Relaxed structures: Y6PAs5

In Y6PAs5, one Y atom in 18 (site 1 of 2) was replaced by Sr, Zr or Ba. All runs used one cell of 36 atoms, in which the atoms and the lattice relaxed.

Y6PAs5 (C2/m), relaxed in HISS:
{"group": "C2/m", "cell": {"a": 7.093, "b": 12.285, "c": 7.092, "beta": 109.48}, "sites": [["As", "2a", 0, 0, 0], ["As", "4g", 0, 0.3325, 0], ["As", "4h", 0, 0.1666, 0.5], ["P", "2d", 0, 0.5, 0.5], ["Y", "4i", 0.2467, 0.5, 0.2519], ["Y", "8j", 0.2473, 0.3353, 0.7479]]}

Y6PAs5 (C2/m), relaxed in HSE06:
{"group": "C2/m", "cell": {"a": 7.09, "b": 12.281, "c": 7.089, "beta": 109.46}, "sites": [["As", "2a", 0, 0, 0], ["As", "4g", 0, 0.3324, 0], ["As", "4h", 0, 0.1666, 0.5], ["P", "2d", 0, 0.5, 0.5], ["Y", "4i", 0.2466, 0.5, 0.2519], ["Y", "8j", 0.2472, 0.3354, 0.7478]]}

Sr substituting for Y (site 1 of 2) in Y6PAs5 (C2/m), 1 in 18, relaxed in r2SCAN:
36
Lattice="-1.1894 -6.181 -6.7218 -1.1894 6.181 -6.7218 9.5197 0 -6.7237" pbc="T T T"
Y 0.03 0 -15.132
Sr 7.166 0 -15.136
As 4.677 0 -13.413
Y 5.956 -2.02 -11.77
Y 2.353 0 -11.751
Y 5.956 2.02 -11.77
Y -1.166 -2.02 -11.73
Y -1.166 2.02 -11.73
As 0.007 -4.124 -10.074
As 7.094 -4.056 -10.135
As 3.568 -2.062 -10.082
P 0.092 0 -10.122
P 7.14 0 -10.085
As 3.568 2.062 -10.082
As 0.007 4.124 -10.074
As 7.094 4.056 -10.135
Y 4.745 -4.141 -8.425
Y 1.179 -2.038 -8.411
Y 8.315 -2.041 -8.418
Y 4.788 0 -8.423
Y 1.179 2.038 -8.411
Y 8.315 2.041 -8.418
Y 4.745 4.141 -8.425
As 2.383 -4.107 -6.726
As -1.144 -2.138 -6.666
As 5.943 -2.067 -6.732
As 2.384 0 -6.718
As -1.144 2.138 -6.666
As 5.943 2.067 -6.732
As 2.383 4.107 -6.726
Y 3.584 -2.04 -5.028
Y -0.031 0 -5.029
Y 7.114 0 -5.027
Y 3.584 2.04 -5.028
P 4.754 0 -3.367
As -0.001 0 0.002

Sr substituting for Y (site 1 of 2) in Y6PAs5 (C2/m), 1 in 18, relaxed in PBEsol:
36
Lattice="-1.1734 -6.0971 -6.634 -1.1734 6.0971 -6.634 9.3899 0 -6.6355" pbc="T T T"
Y 0.031 0 -14.937
Sr 7.071 0 -14.938
As 4.688 -4.053 -13.277
As -2.346 0 -13.265
As 4.688 4.053 -13.277
As 4.617 0 -13.243
Y -1.146 -1.989 -11.573
Y 5.873 -1.989 -11.614
Y 2.319 0 -11.598
Y -1.146 1.989 -11.573
Y 5.873 1.989 -11.614
As 7 -4.006 -10.001
As 3.519 -2.032 -9.952
P 0.087 0 -9.985
P 7.041 0 -9.954
As 3.519 2.032 -9.952
As 7 4.006 -10.001
As 0.006 -4.067 -9.943
As 0.006 4.067 -9.943
Y 4.676 -4.085 -8.319
Y 1.164 -2.011 -8.302
Y 8.2 -2.007 -8.31
Y 4.725 0 -8.311
Y 1.164 2.011 -8.302
Y 8.2 2.007 -8.31
Y 4.676 4.085 -8.319
As 2.35 -4.049 -6.636
As -1.132 -2.11 -6.581
As 2.351 0 -6.631
As -1.132 2.11 -6.581
As 2.35 4.049 -6.636
Y 3.536 -2.008 -4.96
Y -0.03 0 -4.961
Y 7.012 0 -4.964
Y 3.536 2.008 -4.96
P 4.689 0 -3.322

Sr substituting for Y (site 1 of 2) in Y6PAs5 (C2/m), 1 in 18, relaxed in HISS:
36
Lattice="-1.1869 -6.169 -6.7075 -1.1869 6.169 -6.7075 9.5014 0 -6.7097" pbc="T T T"
Y 0.032 0 -15.1
Sr 7.154 0 -15.105
As 4.668 0 -13.384
Y -1.163 -2.014 -11.705
Y 5.946 -2.015 -11.745
Y 2.347 0 -11.726
Y -1.163 2.014 -11.705
Y 5.946 2.015 -11.745
As 0.008 -4.116 -10.053
As 7.08 -4.048 -10.114
As 3.561 -2.059 -10.06
P 0.092 0 -10.101
P 7.127 0 -10.063
As 3.561 2.059 -10.06
As 7.08 4.048 -10.114
As 0.008 4.116 -10.053
Y 4.736 -4.134 -8.407
Y 1.175 -2.032 -8.394
Y 8.299 -2.037 -8.4
Y 4.78 0 -8.407
Y 1.175 2.032 -8.394
Y 8.299 2.037 -8.4
Y 4.736 4.134 -8.407
As 2.379 -4.098 -6.712
As -1.141 -2.134 -6.652
As 5.931 -2.062 -6.717
As 2.38 0 -6.703
As 9.5 0 -6.709
As -1.141 2.134 -6.652
As 5.931 2.062 -6.717
As 2.379 4.098 -6.712
Y 3.577 -2.035 -5.018
Y -0.033 0 -5.019
Y 7.1 0 -5.015
Y 3.577 2.035 -5.018
P 4.745 0 -3.36

Sr substituting for Y (site 1 of 2) in Y6PAs5 (C2/m), 1 in 18, relaxed in HSE06:
36
Lattice="-1.1867 -6.1689 -6.7072 -1.1867 6.1689 -6.7072 9.5014 0 -6.7095" pbc="T T T"
Y 0.032 0 -15.1
Sr 7.155 0 -15.104
As 4.668 0 -13.384
Y -1.162 -2.013 -11.703
Y 5.946 -2.014 -11.744
Y 2.347 0 -11.725
Y -1.162 2.013 -11.703
Y 5.946 2.014 -11.744
As 0.008 -4.116 -10.052
As 7.08 -4.049 -10.114
As 3.561 -2.058 -10.06
P 0.092 0 -10.1
P 7.127 0 -10.063
As 3.561 2.058 -10.06
As 7.08 4.049 -10.114
As 0.008 4.116 -10.052
Y 4.735 -4.134 -8.408
Y 1.176 -2.033 -8.393
Y 8.298 -2.036 -8.401
Y 4.781 0 -8.406
Y 1.176 2.033 -8.393
Y 8.298 2.036 -8.401
Y 4.735 4.134 -8.408
As 2.379 -4.098 -6.711
As -1.141 -2.135 -6.651
As 5.931 -2.064 -6.717
As 2.38 0 -6.703
As -1.141 2.135 -6.651
As 5.931 2.064 -6.717
As 2.379 4.098 -6.711
Y 3.578 -2.034 -5.017
Y -0.033 0 -5.018
Y 7.099 0 -5.016
Y 3.578 2.034 -5.017
P 4.745 0 -3.36
As -0.001 0 0.001

Zr substituting for Y (site 1 of 2) in Y6PAs5 (C2/m), 1 in 18, relaxed in r2SCAN:
36
Lattice="-1.1797 -6.1278 -6.6691 -1.1797 6.1278 -6.6691 9.4291 0 -6.6686" pbc="T T T"
P 2.36 0 -16.668
As 5.929 -1.982 -16.624
As 5.929 1.982 -16.624
Y 3.524 -2.015 -15.013
Zr 7.108 0 -15.024
Y 3.524 2.015 -15.013
As 8.211 -1.992 -13.39
As 4.793 0 -13.375
As 8.211 1.992 -13.39
As 4.72 -4.07 -13.332
As 4.72 4.07 -13.332
Y -1.177 -2.03 -11.668
Y 2.331 0 -11.66
Y -1.177 2.03 -11.668
Y 5.914 -2.03 -11.643
Y 5.914 2.03 -11.643
As 3.537 -2.039 -10.005
P -0.09 0 -9.959
P 7.073 0 -10.005
As 3.537 2.039 -10.005
Y 1.16 -2.017 -8.355
Y 8.237 -2.018 -8.351
Y 1.16 2.017 -8.355
Y 8.237 2.018 -8.351
Y 4.744 0 -8.342
As 2.353 -4.077 -6.666
As 2.353 0 -6.674
As 9.428 0 -6.667
As 2.353 4.077 -6.666
Y 3.549 -2.016 -4.987
Y -0.027 0 -4.993
Y 7.044 0 -4.987
Y 3.549 2.016 -4.987
As 1.172 -2.045 -3.341
As 1.172 2.045 -3.341
Y 2.381 0 -1.685

Zr substituting for Y (site 1 of 2) in Y6PAs5 (C2/m), 1 in 18, relaxed in PBEsol:
36
Lattice="-1.165 -6.0488 -6.5821 -1.165 6.0488 -6.5821 9.3039 0 -6.5803" pbc="T T T"
As 5.847 -1.958 -16.408
P 2.327 0 -16.45
As 5.847 1.958 -16.408
Y 3.476 -1.986 -14.817
Zr 7.013 0 -14.826
Y 3.476 1.986 -14.817
As 4.656 -4.015 -13.158
As 8.103 -1.973 -13.212
As 4.726 0 -13.194
As 8.103 1.973 -13.212
As 4.656 4.015 -13.158
Y -1.164 -2.005 -11.517
Y 5.838 -2.005 -11.485
Y 2.294 0 -11.507
Y -1.164 2.005 -11.517
Y 5.838 2.005 -11.485
As 3.49 -2.014 -9.872
P 6.979 0 -9.873
As 3.49 2.014 -9.872
P -0.087 0 -9.835
Y 1.14 -1.987 -8.251
Y 1.14 1.987 -8.251
Y 8.126 -1.991 -8.243
Y 4.683 0 -8.232
Y 8.126 1.991 -8.243
As 2.321 -4.019 -6.58
As 2.321 0 -6.586
As 9.302 0 -6.58
As 2.321 4.019 -6.58
Y 3.503 -1.988 -4.92
Y -0.031 0 -4.929
Y 6.949 0 -4.92
Y 3.503 1.988 -4.92
As 1.157 -2.017 -3.297
As 1.157 2.017 -3.297
Y 2.352 0 -1.663

Zr substituting for Y (site 1 of 2) in Y6PAs5 (C2/m), 1 in 18, relaxed in HISS:
36
Lattice="-1.1767 -6.1136 -6.6542 -1.1767 6.1136 -6.6542 9.4084 0 -6.6542" pbc="T T T"
As 5.92 -1.974 -16.584
P 2.356 0 -16.63
As 5.92 1.974 -16.584
Y 3.516 -2.01 -14.98
Zr 7.093 0 -14.99
Y 3.516 2.01 -14.98
As 8.191 -1.983 -13.364
As 8.191 1.983 -13.364
As 4.711 -4.06 -13.302
As 4.79 0 -13.349
As 4.711 4.06 -13.302
Y -1.173 -2.024 -11.642
Y 5.902 -2.024 -11.617
Y 2.326 0 -11.634
Y -1.173 2.024 -11.642
Y 5.902 2.024 -11.617
As 3.53 -2.034 -9.984
P 7.057 0 -9.984
As 3.53 2.034 -9.984
P -0.095 0 -9.932
Y 1.158 -2.012 -8.336
Y 8.219 -2.012 -8.333
Y 4.735 0 -8.324
Y 1.158 2.012 -8.336
Y 8.219 2.012 -8.333
As 2.348 0 -6.659
As 9.407 0 -6.652
As 2.348 -4.068 -6.65
As 2.348 4.068 -6.65
Y 3.542 -2.011 -4.976
Y -0.028 0 -4.981
Y 7.028 0 -4.976
Y 3.542 2.011 -4.976
As 1.169 -2.041 -3.334
As 1.169 2.041 -3.334
Y 2.377 0 -1.681

Zr substituting for Y (site 1 of 2) in Y6PAs5 (C2/m), 1 in 18, relaxed in HSE06:
36
Lattice="-1.1768 -6.1137 -6.6541 -1.1768 6.1137 -6.6541 9.4077 0 -6.6539" pbc="T T T"
As 5.918 -1.975 -16.585
P 2.355 0 -16.63
As 5.918 1.975 -16.585
Y 3.515 -2.009 -14.98
Zr 7.093 0 -14.99
Y 3.515 2.009 -14.98
As 8.191 -1.986 -13.362
As 8.191 1.986 -13.362
As 4.71 -4.059 -13.302
As 4.787 0 -13.347
As 4.71 4.059 -13.302
Y -1.174 -2.025 -11.642
Y 5.902 -2.025 -11.615
Y 2.324 0 -11.634
Y -1.174 2.025 -11.642
Y 5.902 2.025 -11.615
As 3.53 -2.034 -9.983
P 7.057 0 -9.984
As 3.53 2.034 -9.983
P -0.094 0 -9.935
Y 1.156 -2.011 -8.338
Y 8.218 -2.011 -8.333
Y 4.735 0 -8.324
Y 1.156 2.011 -8.338
Y 8.218 2.011 -8.333
As 2.348 -4.067 -6.651
As 2.347 0 -6.659
As 9.407 0 -6.652
As 2.348 4.067 -6.651
Y 3.542 -2.01 -4.975
Y -0.029 0 -4.981
Y 7.027 0 -4.976
Y 3.542 2.01 -4.975
As 1.169 -2.04 -3.334
As 1.169 2.04 -3.334
Y 2.377 0 -1.681

Ba substituting for Y (site 1 of 2) in Y6PAs5 (C2/m), 1 in 18, relaxed in r2SCAN:
36
Lattice="-1.1938 -6.2032 -6.7455 -1.1938 6.2032 -6.7455 9.5574 0 -6.7478" pbc="T T T"
Y 0.031 0 -15.185
Ba 7.196 0 -15.19
As -2.386 0 -13.484
As 4.645 0 -13.449
Y -1.151 -2.018 -11.766
Y 5.963 -2.017 -11.819
Y 2.364 0 -11.793
Y -1.151 2.018 -11.766
Y 5.963 2.017 -11.819
As 7.094 -4.031 -10.204
P 0.144 0 -10.172
As 7.094 4.031 -10.204
As 0.012 -4.137 -10.102
As 3.579 -2.068 -10.12
P 7.166 0 -10.124
As 3.579 2.068 -10.12
As 0.012 4.137 -10.102
Y 4.748 -4.146 -8.464
Y 4.806 0 -8.454
Y 4.748 4.146 -8.464
Y 1.202 -2.056 -8.432
Y 8.347 -2.034 -8.448
Y 8.347 2.034 -8.448
Y 1.202 2.056 -8.432
As 5.961 -2.075 -6.762
As 5.961 2.075 -6.762
As 2.396 -4.124 -6.748
As -1.122 -2.186 -6.654
As 2.396 0 -6.738
As -1.122 2.186 -6.654
As 2.396 4.124 -6.748
Y 7.131 0 -5.059
Y 3.598 -2.046 -5.047
Y -0.02 0 -5.031
Y 3.598 2.046 -5.047
P 4.769 0 -3.383

Ba substituting for Y (site 1 of 2) in Y6PAs5 (C2/m), 1 in 18, relaxed in PBEsol:
36
Lattice="-1.1776 -6.1178 -6.656 -1.1776 6.1178 -6.656 9.4257 0 -6.6579" pbc="T T T"
Y 0.032 0 -14.985
Ba 7.099 0 -14.987
As -2.351 0 -13.304
As 4.584 0 -13.28
Y 5.878 -1.984 -11.663
Y 5.878 1.984 -11.663
Y -1.13 -1.984 -11.603
Y 2.33 0 -11.636
Y -1.13 1.984 -11.603
As 7.001 -3.981 -10.067
As 7.001 3.981 -10.067
As 0.011 -4.08 -9.97
As 3.53 -2.036 -9.989
P 0.138 0 -10.028
P 7.065 0 -9.991
As 3.53 2.036 -9.989
As 0.011 4.08 -9.97
Y 4.678 -4.089 -8.357
Y 4.678 4.089 -8.357
Y 1.187 -2.029 -8.32
Y 8.23 -2 -8.338
Y 4.742 0 -8.34
Y 1.187 2.029 -8.32
Y 8.23 2 -8.338
As 2.363 -4.066 -6.656
As 5.879 -2.052 -6.671
As 5.879 2.052 -6.671
As 2.363 4.066 -6.656
As -1.111 -2.156 -6.569
As 2.363 0 -6.65
As -1.111 2.156 -6.569
Y 3.549 -2.014 -4.977
Y -0.02 0 -4.962
Y 7.027 0 -4.994
Y 3.549 2.014 -4.977
P 4.703 0 -3.337

Ba substituting for Y (site 1 of 2) in Y6PAs5 (C2/m), 1 in 18, relaxed in HISS:
36
Lattice="-1.1913 -6.1911 -6.7311 -1.1913 6.1911 -6.7311 9.5391 0 -6.7337" pbc="T T T"
Y 0.033 0 -15.152
Ba 7.184 0 -15.158
As -2.381 0 -13.457
As 4.638 0 -13.42
Y 5.953 -2.012 -11.794
Y 2.358 0 -11.767
Y 5.953 2.012 -11.794
Y -1.149 -2.012 -11.74
Y -1.149 2.012 -11.74
As 7.081 -4.024 -10.182
P 0.142 0 -10.151
As 7.081 4.024 -10.182
As 0.012 -4.13 -10.081
As 3.573 -2.065 -10.098
P 7.153 0 -10.101
As 3.573 2.065 -10.098
As 0.012 4.13 -10.081
Y 4.741 -4.14 -8.445
Y 1.197 -2.05 -8.415
Y 8.33 -2.032 -8.43
Y 4.798 0 -8.438
Y 1.197 2.05 -8.415
Y 8.33 2.032 -8.43
Y 4.741 4.14 -8.445
As 2.391 -4.115 -6.735
As 5.95 -2.07 -6.747
As 2.392 0 -6.724
As 5.95 2.07 -6.747
As 2.391 4.115 -6.735
As -1.119 -2.181 -6.64
As -1.119 2.181 -6.64
Y 3.592 -2.041 -5.036
Y -0.023 0 -5.022
Y 7.117 0 -5.046
Y 3.592 2.041 -5.036
P 4.76 0 -3.376

Ba substituting for Y (site 1 of 2) in Y6PAs5 (C2/m), 1 in 18, relaxed in HSE06:
36
Lattice="-1.191 -6.1906 -6.7302 -1.191 6.1906 -6.7302 9.5383 0 -6.7331" pbc="T T T"
Y 0.034 0 -15.151
Ba 7.184 0 -15.156
As -2.381 0 -13.455
As 4.638 0 -13.42
Y 5.952 -2.011 -11.792
Y 2.358 0 -11.766
Y 5.952 2.011 -11.792
Y -1.147 -2.011 -11.737
Y -1.147 2.011 -11.737
As 7.081 -4.024 -10.181
As 7.081 4.024 -10.181
As 0.012 -4.129 -10.08
As 3.572 -2.064 -10.097
P 0.142 0 -10.148
P 7.152 0 -10.101
As 3.572 2.064 -10.097
As 0.012 4.129 -10.08
Y 4.739 -4.139 -8.446
Y 1.198 -2.05 -8.414
Y 8.329 -2.03 -8.43
Y 4.798 0 -8.436
Y 1.198 2.05 -8.414
Y 8.329 2.03 -8.43
Y 4.739 4.139 -8.446
As 2.391 -4.114 -6.733
As 5.949 -2.071 -6.746
As 2.392 0 -6.723
As 5.949 2.071 -6.746
As 2.391 4.114 -6.733
As -1.12 -2.181 -6.64
As -1.12 2.181 -6.64
Y 3.592 -2.04 -5.034
Y -0.023 0 -5.02
Y 7.115 0 -5.046
Y 3.592 2.04 -5.034
P 4.759 0 -3.375
